Computed properties of Cd2Hg4Zn6Te3Se9 (Fmm2)

Cd2Hg4Zn6Te3Se9 was modelled from CdHg2Zn3Se6 (Pmm2; itself made from ZnSe by substitution) by replacing 25% of the Se by Te in an ordered pattern.

VASP relaxed the cell in r2SCAN, with PBE PAW potentials (Zn, Se, Cd, Te, Hg), a 450 eV cutoff, Gaussian smearing of 0.02 eV. That geometry also served for the hybrid HSE06 (VASP).

Computing times, on virtual CPUs of a shared Intel Xeon server
Method | k-points | One run
r2SCAN (VASP) | 3×3×3 | 4.3 min on 16 CPUs
HSE06 (VASP) | 2×2×2 | 12 min on 16 CPUs
One run is the wall time to compute the 24-atom cell from scratch, at fixed geometry with those k-points, plus any analysis of its bands, orbitals and charges, which differs between methods.

Spin-orbit coupling is left out of the properties listed below, though the crystal holds Hg and Te.

data_Cd2Hg4Zn6Te3Se9
_symmetry_space_group_name_H-M 'Fmm2'
_symmetry_Int_Tables_number 42
_cell_length_a 8.474
_cell_length_b 8.487
_cell_length_c 36.461
_cell_angle_alpha 90
_cell_angle_beta 90
_cell_angle_gamma 90
loop_
_atom_site_label
_atom_site_fract_x
_atom_site_fract_y
_atom_site_fract_z
Zn1 0 0.2615 0.2511
Zn2 0.2606 0 0.3297
Zn3 0 0.2364 0.0842
Te1 0 0 0.2903
Se1 0 0 0.7904
Se2 0.25 0.25 0.3656
Se3 0 0 0.4574
Te2 0 0 0.9579
Se4 0.25 0.25 0.048
Te3 0 0 0.623
Se5 0 0 0.123
Se6 0.25 0.25 0.2152
Cd1 0.2631 0 0.0042
Hg1 0 0.2425 0.4104
Hg2 0.243 0 0.1705

Property | Method and value
Band gap (eV) | r2SCAN gives 0.60, HSE06 gives 1.09
Formation energy (eV/atom) | r2SCAN gives −0.554
Volume per atom (Å³) | r2SCAN gives 27.31
Harmonic-mean electron mass (m_e) | r2SCAN gives 0.062

In r2SCAN the gap is direct in this ordered cell; the valence edge is mainly Se p and Te p; the conduction edge is mainly Se s, Hg s and Zn s. PBEsol in the program VASP disagrees on the band gap, giving 0.13 eV. N12 typically makes a semiconductor's gap 0.9 eV too narrow. N12 in the program VASP disagrees on the band gap, giving 0.21 eV.

At 0 K, the machine-learned potential MACE-MPA-0 finds no imaginary vibration at the zone centre. Its r2SCAN energy of mixing from CdHg2Zn3Se6 and CdHg2Zn3Te6 in the Pmm2 structure is +10 meV/atom.